Relaxed structures: Ga2NSb

Hydrostatic pressure was applied to Ga2NSb. The atoms and the lattice relaxed at each pressure.

Ga2NSb (P3m1), unstable to distortion according to a learned potential, relaxed in r2SCAN (VASP):
{"group": "P3m1", "cell": {"a": 3.634, "c": 6.676}, "sites": [["Ga", "1a", 0, 0, 0.0819], ["Ga", "1b", "1/3", "2/3", 0.4401], ["N", "1a", 0, 0, 0.3726], ["Sb", "1b", "1/3", "2/3", 0.8554]]}

Ga2NSb (P3m1), at 5 GPa, relaxed in r2SCAN (VASP):
{"group": "P3m1", "cell": {"a": 3.105, "c": 8.442}, "sites": [["Ga", "1a", 0, 0, 0.1431], ["Ga", "1b", "1/3", "2/3", 0.4563], ["N", "1a", 0, 0, 0.3763], ["Sb", "1b", "1/3", "2/3", 0.7744]]}

Ga2NSb (P3m1), at 5 GPa, relaxed in TPSS (VASP):
{"group": "P3m1", "cell": {"a": 3.113, "c": 8.347}, "sites": [["Ga", "1a", 0, 0, 0.1376], ["Ga", "1b", "1/3", "2/3", 0.4569], ["N", "1a", 0, 0, 0.3751], ["Sb", "1b", "1/3", "2/3", 0.7805]]}

Ga2NSb (P3m1), at 5 GPa, relaxed in LDA (CP2K):
{"group": "P3m1", "cell": {"a": 3.081, "c": 8.264}, "sites": [["Ga", "1a", 0, 0, 0.1383], ["Ga", "1b", "1/3", "2/3", 0.4571], ["N", "1a", 0, 0, 0.3755], ["Sb", "1b", "1/3", "2/3", 0.7791]]}

Ga2NSb (P3m1), at 10 GPa, relaxed in r2SCAN (VASP):
{"group": "P3m1", "cell": {"a": 3.061, "c": 8.221}, "sites": [["Ga", "1a", 0, 0, 0.137], ["Ga", "1b", "1/3", "2/3", 0.4577], ["N", "1a", 0, 0, 0.3744], ["Sb", "1b", "1/3", "2/3", 0.7809]]}

Ga2NSb (P3m1), at 10 GPa, relaxed in PBEsol (VASP):
{"group": "P3m1", "cell": {"a": 3.047, "c": 8.103}, "sites": [["Ga", "1a", 0, 0, 0.133], ["Ga", "1b", "1/3", "2/3", 0.4579], ["N", "1a", 0, 0, 0.3734], ["Sb", "1b", "1/3", "2/3", 0.7857]]}

Ga2NSb (P3m1), at 10 GPa, relaxed in TPSS (VASP):
{"group": "P3m1", "cell": {"a": 3.067, "c": 8.161}, "sites": [["Ga", "1a", 0, 0, 0.1332], ["Ga", "1b", "1/3", "2/3", 0.4587], ["N", "1a", 0, 0, 0.3732], ["Sb", "1b", "1/3", "2/3", 0.7849]]}

Ga2NSb (P3m1), at 10 GPa, relaxed in LDA (CP2K):
{"group": "P3m1", "cell": {"a": 3.039, "c": 8.09}, "sites": [["Ga", "1a", 0, 0, 0.134], ["Ga", "1b", "1/3", "2/3", 0.4586], ["N", "1a", 0, 0, 0.3739], ["Sb", "1b", "1/3", "2/3", 0.7836]]}

Ga2NSb (P3m1), at 15 GPa, relaxed in r2SCAN (VASP):
{"group": "P3m1", "cell": {"a": 3.025, "c": 8.067}, "sites": [["Ga", "1a", 0, 0, 0.133], ["Ga", "1b", "1/3", "2/3", 0.459], ["N", "1a", 0, 0, 0.3729], ["Sb", "1b", "1/3", "2/3", 0.785]]}

Ga2NSb (P3m1), at 15 GPa, relaxed in PBEsol (VASP):
{"group": "P3m1", "cell": {"a": 3.01, "c": 7.976}, "sites": [["Ga", "1a", 0, 0, 0.1303], ["Ga", "1b", "1/3", "2/3", 0.4593], ["N", "1a", 0, 0, 0.3719], ["Sb", "1b", "1/3", "2/3", 0.7885]]}

Ga2NSb (P3m1), at 15 GPa, relaxed in TPSS (VASP):
{"group": "P3m1", "cell": {"a": 3.028, "c": 8.029}, "sites": [["Ga", "1a", 0, 0, 0.1302], ["Ga", "1b", "1/3", "2/3", 0.4602], ["N", "1a", 0, 0, 0.3716], ["Sb", "1b", "1/3", "2/3", 0.788]]}

Ga2NSb (P3m1), at 15 GPa, relaxed in LDA (CP2K):
{"group": "P3m1", "cell": {"a": 3.002, "c": 7.964}, "sites": [["Ga", "1a", 0, 0, 0.1311], ["Ga", "1b", "1/3", "2/3", 0.4601], ["N", "1a", 0, 0, 0.3723], ["Sb", "1b", "1/3", "2/3", 0.7865]]}
